Monoclinic Mg4Co from first principles

The starting structure is a calculated one from the Alexandria database (agm005545395).

PBEsol: plane-wave DFT (our DFT code), gave the structure
HSE06: hybrid DFT (our DFT code), at the PBEsol geometry
MACE-MPA-0: machine-learned potential, relaxed for itself
r2SCAN: meta-GGA DFT (VASP), at the PBEsol geometry

Computing times, on virtual CPUs of a shared AMD EPYC server
Method | k-points | One run
PBEsol (our DFT code) | 6×6×9 | 61 s on 2 CPUs
r2SCAN (VASP) | 6×6×9 | not given
rMS-RPBEl (VASP) | 6×6×9 | not given
HSE06 (our DFT code) | 6×6×9 | 3 min on 16 CPUs
HISS (our DFT code) | 6×6×9 | 4 min on 16 CPUs
MACE-MPA-0 | n/a | under 1 s on 1 CPU
PBEsol+DMFT (w2dynamics) | 8×8×8 | not given
One run is the wall time to compute the 10-atom cell from scratch, at fixed geometry with those k-points, plus any analysis of its bands, orbitals and charges, which differs between methods. DMFT's k-points and times are for primitive cells, which can have fewer atoms, and one run covers its bands and all the iterations of its loop.

The relaxed crystal lies within 0.1 Å of the higher symmetry Ibam. In a test of crystals so near a higher symmetry, about one in twenty had stopped over 1 meV per atom short of its minimum. HSE06 tends to make a metal's bands too wide and its moments too large, so a GGA is often nearer to measurement. The density of states is a broadened average over interpolated bands, and can be 20% or more from the value at the Fermi level itself. Bulk Mg4Co was computed with parallel spins. At its relaxed geometry under PBEsol, the lower of two antiparallel starts ends within 15 meV per magnetic atom, so the true order is left open.

{"space_group": "C2/c (No. 15)", "abc_angstrom": [7.868, 12.61, 5.103], "angles": [90, 130.32, 90], "sites": [["Mg", "8f", 0.1475, 0.1727, 0.1474], ["Mg", "8f", 0.1673, 0.4173, 0.1676], ["Co", "4e", 0, 0, 0.75]]}

At 0 K, PBEsol finds a vibration that is very soft or unstable. In PBEsol it is unstable against its elements.

Property | PBEsol | HSE06 | MACE-MPA-0 | r2SCAN
Formation energy (eV/atom) | 0.076 | n/a | 0.064 | n/a
Spin moment per atom (μB) | 0.18 | 0.28 | n/a | 0.27
Volume per atom (Å³) | 19.30 | n/a | 19.65 | n/a
Density of states at E_F (states/eV per atom) | 0.56 | 0.36 | n/a | 0.43
Highest phonon at Γ (cm⁻¹) | 282 | n/a | 259 | n/a

It has no band gap in PBEsol. It has none in HSE06 or HISS either. Dynamical mean-field theory (PBEsol+DMFT in w2dynamics; U = 7.3 eV and J = 0.88 eV on Co d) describes the paramagnet at 600 K. Such results depend on U and J. The paramagnet is a Fermi liquid. It has a mass enhancement of 2.0 and no large unscreened d moment.